Crystal record: Mn4Ga (I4/m)

Mn4Ga was built from Fe4Ga (I4/m) by replacing Fe by Mn.

GPAW relaxed the cell in PBEsol, with GPAW's PBE PAW data sets, plane waves to 550 eV, Gaussian smearing of 0.1 eV. That geometry also served for N12 (VASP).

Computing times, on virtual CPUs of a shared Intel Xeon server
Method | k-points | One run
PBEsol (GPAW) | 11×11×11 | 4.1 min on 2 CPUs
N12 (VASP) | 11×11×11 | not given
r2SCAN (VASP) | 11×11×11 | not given
RPA@PBEsol (VASP) | n/a | not given
One run is the wall time to compute the 5-atom cell from scratch, at fixed geometry with those k-points, plus any analysis of its bands, orbitals and charges, which differs between methods. The RPA's time for a cell covers about twenty starts of its program, on the primitive cell and several k-meshes, which count as one run.

The cell's proportions changed by 55% as it relaxed. The properties listed below are for a state with no moment on Mn. The formation energy's elemental references include antiferromagnetic fcc Mn. N12 is a nonseparable gradient functional of the Minnesota family, fitted to molecules and solids. The density of states is a broadened average over interpolated bands, and can be 20% or more from the value at the Fermi level itself.

Property | Method and value
Formation energy (eV/atom) | PBEsol gives −0.028
Volume per atom (Å³) | PBEsol gives 11.03
Density of states at E_F (states/eV per atom) | PBEsol gives 1.35, N12 gives 1.46

It has no band gap in PBEsol, and the states at the Fermi level are mainly Mn d. The machine-learned potential MACE-MPA-0 has no result, as it relaxes the parent to another structure.

The RPA's numerical error is about 5 meV per atom in a crystal with a clear gap and 15 in one without (40 in a magnetic metal), or at times three times that, so it doesn't resolve smaller differences. Its formation energies count from magnetic elements whose own energies can be 0.1 to 0.2 eV per atom off. In RPA@PBEsol (VASP), at the PBEsol geometry and so with some strain energy, this crystal's formation energy from the elements is −0.040 eV/atom.

The crystal is tetragonal (I4/m). Its primitive cell in POSCAR format:
Mn4Ga
1.0
-3.1492 3.1492 1.3898
3.1492 -3.1492 1.3898
3.1492 3.1492 -1.3898
Mn Ga
4 1
Direct
0.193 0.4013 0.5943
0.807 0.5987 0.4057
0.5987 0.193 0.7917
0.4013 0.807 0.2083
0 0 0